Relaxed structures: CoFe

Biaxial strain was applied to CoFe in the (100) plane. Positive strain is tensile. Indices refer to the conventional cell of the ordered crystal (Amm2). On the cubic axes of the simpler crystal in which Fe and Co aren't told apart, (100) is of the type {110}. The atoms and the rest of the lattice relaxed, so that the only stress is the imposed one.

CoFe (Amm2), spin-polarized, relaxed in PBEsol (VASP):
{"group": "Amm2", "cell": {"a": 3.959, "b": 2.785, "c": 11.846}, "sites": [["Co", "2a", 0, 0, 0.3353], ["Co", "2a", 0, 0, 0.6667], ["Co", "2b", 0.5, 0, 0.8318], ["Fe", "2a", 0, 0, 0], ["Fe", "2b", 0.5, 0, 0.1671], ["Fe", "2b", 0.5, 0, 0.499]]}

CoFe (Amm2), -2.4% biaxial strain in the (100) plane, spin-polarized, relaxed in PBEsol (VASP):
{"group": "Amm2", "cell": {"a": 4.029, "b": 2.718, "c": 11.561}, "sites": [["Co", "2a", 0, 0, 0.3352], ["Co", "2a", 0, 0, 0.6667], ["Co", "2b", 0.5, 0, 0.8319], ["Fe", "2a", 0, 0, 0.0002], ["Fe", "2b", 0.5, 0, 0.1668], ["Fe", "2b", 0.5, 0, 0.4991]]}

CoFe (Amm2), -1.2% biaxial strain in the (100) plane, spin-polarized, relaxed in PBEsol (VASP):
{"group": "Amm2", "cell": {"a": 3.994, "b": 2.752, "c": 11.704}, "sites": [["Co", "2a", 0, 0, 0.3333], ["Co", "2a", 0, 0, 0.6647], ["Co", "2b", 0.5, 0, 0.1681], ["Fe", "2a", 0, 0, 0.9999], ["Fe", "2b", 0.5, 0, 0.501], ["Fe", "2b", 0.5, 0, 0.833]]}

CoFe (Amm2), +1.2% biaxial strain in the (100) plane, spin-polarized, relaxed in PBEsol (VASP):
{"group": "Amm2", "cell": {"a": 3.924, "b": 2.819, "c": 11.988}, "sites": [["Co", "2a", 0, 0, 0.3354], ["Co", "2a", 0, 0, 0.6667], ["Co", "2b", 0.5, 0, 0.8317], ["Fe", "2a", 0, 0, 0], ["Fe", "2b", 0.5, 0, 0.1673], ["Fe", "2b", 0.5, 0, 0.499]]}

CoFe (Amm2), +2.4% biaxial strain in the (100) plane, spin-polarized, relaxed in PBEsol (VASP):
{"group": "Amm2", "cell": {"a": 3.888, "b": 2.852, "c": 12.13}, "sites": [["Co", "2a", 0, 0, 0.3354], ["Co", "2a", 0, 0, 0.6667], ["Co", "2b", 0.5, 0, 0.8317], ["Fe", "2a", 0, 0, 0.9999], ["Fe", "2b", 0.5, 0, 0.1674], ["Fe", "2b", 0.5, 0, 0.4989]]}

CoFe (Amm2), +2.4% biaxial strain in the (100) plane, other dimensions held, spin-polarized, relaxed in PBEsol (VASP):
{"group": "Amm2", "cell": {"a": 3.959, "b": 2.852, "c": 12.13}, "sites": [["Co", "2a", 0, 0, 0.3354], ["Co", "2a", 0, 0, 0.6667], ["Co", "2b", 0.5, 0, 0.8318], ["Fe", "2a", 0, 0, 0], ["Fe", "2b", 0.5, 0, 0.1673], ["Fe", "2b", 0.5, 0, 0.4988]]}
